Relaxed structures: In5Al3P7Sb

One point defect at a time was put into In5Al3P7Sb: In-on-P antisite (site 7 of 7); Al-on-In antisite (site 2 of 5). The perfect cell has 32 atoms. Its lattice was held, and the atoms relaxed.

In5Al3P7Sb (Pm), relaxed in r2SCAN (VASP):
{"group": "Pm", "cell": {"a": 7.133, "b": 4.122, "c": 13.626, "beta": 99.81}, "sites": [["Al", "1b", 0.0252, 0.5, 0.5105], ["Al", "1b", 0.2448, 0.5, 0.2507], ["Al", "1b", 0.7526, 0.5, 0.748], ["In", "1a", 0.2504, 0, 0.7497], ["In", "1a", 0.4824, 0, 0.5053], ["In", "1a", 0.7461, 0, 0.2401], ["In", "1a", 0.9999, 0, 0.9984], ["In", "1b", 0.4992, 0.5, 0.9973], ["P", "1a", 0.0787, 0, 0.1902], ["P", "1a", 0.3123, 0, 0.9363], ["P", "1a", 0.5791, 0, 0.696], ["P", "1b", 0.0531, 0.5, 0.6864], ["P", "1b", 0.2966, 0.5, 0.4327], ["P", "1b", 0.5416, 0.5, 0.1872], ["P", "1b", 0.811, 0.5, 0.9275], ["Sb", "1a", 0.827, 0, 0.4439]]}

In5Al3P7Sb (Pm), relaxed in PBEsol (VASP):
{"group": "Pm", "cell": {"a": 7.105, "b": 4.111, "c": 13.587, "beta": 99.9}, "sites": [["Al", "1b", 0.0262, 0.5, 0.5108], ["Al", "1b", 0.2446, 0.5, 0.2503], ["Al", "1b", 0.7518, 0.5, 0.7479], ["In", "1a", 0.2501, 0, 0.7499], ["In", "1a", 0.4822, 0, 0.5053], ["In", "1a", 0.7462, 0, 0.2399], ["In", "1a", 0.9997, 0, 0.9984], ["In", "1b", 0.4994, 0.5, 0.9974], ["P", "1a", 0.0781, 0, 0.1898], ["P", "1a", 0.3125, 0, 0.9365], ["P", "1a", 0.578, 0, 0.6958], ["P", "1b", 0.0534, 0.5, 0.687], ["P", "1b", 0.2977, 0.5, 0.4325], ["P", "1b", 0.5424, 0.5, 0.187], ["P", "1b", 0.811, 0.5, 0.9278], ["Sb", "1a", 0.8267, 0, 0.4438]]}

A neutral In-on-P antisite (site 7 of 7) in In5Al3P7Sb (Pm), 32-atom cell, relaxed in r2SCAN (VASP):
32
Lattice="-7.133 4.1216 -0.0147 7.133 4.1216 0.0147 2.35 -4.1216 -13.4218" pbc="T T T"
In -1.194 -2.061 -13.399
P -0.013 0.011 -12.577
P 7.12 -0.011 -12.562
P 3.548 2.061 -12.439
In 3.529 -2.061 -12.275
In -0.036 0.013 -10.056
In -0.036 4.109 -10.056
Al 3.517 2.061 -9.998
Al -3.66 2.061 -9.736
P -2.487 -0.024 -9.273
P 4.646 0.024 -9.258
P 1.229 2.061 -9.205
P 1.147 -2.061 -9.131
Al 1.028 2.061 -6.843
Al 8.119 2.061 -6.794
In -2.23 -0.019 -6.749
In -2.23 4.141 -6.749
Sb 2.287 -0.007 -5.97
Sb 2.287 4.129 -5.97
P -1.092 2.061 -5.813
P 6.033 2.061 -5.78
Al -1.166 2.061 -3.392
Al 5.986 2.061 -3.428
In -4.753 4.116 -3.257
In 2.38 4.128 -3.242
P -0.127 -0.023 -2.646
P 3.747 2.061 -2.621
P -0.127 4.145 -2.646
P -3.423 2.061 -2.523
In 3.637 2.061 -0.121
In -0.031 4.215 -0.118
In -0.031 8.15 -0.118

A neutral In-on-P antisite (site 7 of 7) in In5Al3P7Sb (Pm), 32-atom cell, relaxed in PBEsol (VASP):
32
Lattice="-7.1053 4.1112 -0.0084 7.1053 4.1112 0.0084 2.3526 -4.1112 -13.3813" pbc="T T T"
In -1.174 -2.056 -13.354
P -0.001 0.016 -12.545
P 7.105 -0.016 -12.536
P 3.551 2.056 -12.406
In 3.522 -2.056 -12.226
In -0.026 0.017 -10.035
Al 3.514 2.056 -9.97
In -0.026 4.095 -10.035
Al -3.641 2.056 -9.681
P -2.462 -0.023 -9.245
P 4.643 0.023 -9.237
P 1.229 2.056 -9.185
P 1.136 -2.056 -9.115
Al 1.027 2.056 -6.825
Al 8.081 2.056 -6.782
In -2.208 -0.019 -6.73
In -2.208 4.13 -6.73
Sb 2.288 -0.01 -5.958
Sb 2.288 4.121 -5.958
P -1.089 2.056 -5.791
P 6.001 2.056 -5.756
Al -1.158 2.056 -3.374
Al 5.967 2.056 -3.408
In -4.731 4.103 -3.243
In 2.374 4.119 -3.235
P -0.117 -0.02 -2.633
P 3.725 2.056 -2.614
P -0.117 4.131 -2.633
P -3.413 2.056 -2.509
In 3.609 2.056 -0.123
In -0.023 4.203 -0.114
In -0.023 8.13 -0.114

A neutral Al-on-In antisite (site 2 of 5) in In5Al3P7Sb (Pm), 32-atom cell, relaxed in r2SCAN (VASP):
32
Lattice="-7.133 4.1216 -0.0147 7.133 4.1216 0.0147 2.35 -4.1216 -13.4218" pbc="T T T"
In 2.342 -0.001 -13.396
Al -1.207 2.061 -13.392
In 5.923 2.061 -13.373
In 2.342 4.123 -13.396
P 7.049 -0.1 -12.61
P -0.084 0.1 -12.625
P 3.641 -2.061 -12.507
P 3.529 2.061 -12.443
Al 3.542 -2.061 -10.074
In -0.031 0.014 -10.101
In 7.102 -0.014 -10.087
Al 3.523 2.061 -10.036
P -2.495 0 -9.353
P 1.235 -2.061 -9.252
P 4.638 0 -9.338
P 1.234 2.061 -9.214
Al 1.021 2.061 -6.851
In -2.256 -0.001 -6.789
Al 8.155 2.061 -6.843
In -2.256 4.123 -6.789
Sb 2.278 0.003 -5.935
Sb 2.278 4.118 -5.935
P -1.099 2.061 -5.813
P 6.03 2.061 -5.784
Al -1.159 2.061 -3.368
Al -1.173 6.182 -3.336
In -4.751 4.139 -3.2
In 2.382 4.104 -3.185
P -0.117 0.002 -2.551
P -0.117 4.12 -2.551
P -3.423 2.061 -2.517
P 3.706 2.061 -2.354

A neutral Al-on-In antisite (site 2 of 5) in In5Al3P7Sb (Pm), 32-atom cell, relaxed in PBEsol (VASP):
32
Lattice="-7.1053 4.1112 -0.0084 7.1053 4.1112 0.0084 2.3526 -4.1112 -13.3813" pbc="T T T"
In 2.345 -0.002 -13.354
In 2.345 4.113 -13.354
Al -1.195 2.056 -13.35
In 5.912 2.056 -13.336
P 7.034 -0.095 -12.578
P -0.071 0.095 -12.587
P 3.633 -2.056 -12.472
P 3.528 2.056 -12.411
In -0.021 0.014 -10.072
In 7.084 -0.014 -10.064
Al 3.538 -2.056 -10.042
Al 3.522 2.056 -10.006
P -2.471 0.001 -9.317
P 4.635 -0.001 -9.309
P 1.235 -2.056 -9.231
P 1.236 2.056 -9.194
In -2.239 -0.001 -6.765
Al 1.018 2.056 -6.833
Al 8.123 2.056 -6.834
In -2.239 4.112 -6.765
Sb 2.276 0.002 -5.916
Sb 2.276 4.109 -5.916
P -1.098 2.056 -5.791
P 6.005 2.056 -5.769
Al -1.15 2.056 -3.353
Al -1.163 6.167 -3.323
In -4.729 4.128 -3.183
In 2.376 4.094 -3.175
P -0.11 0.002 -2.538
P -3.412 2.056 -2.504
P -0.11 4.109 -2.538
P 3.692 2.056 -2.354
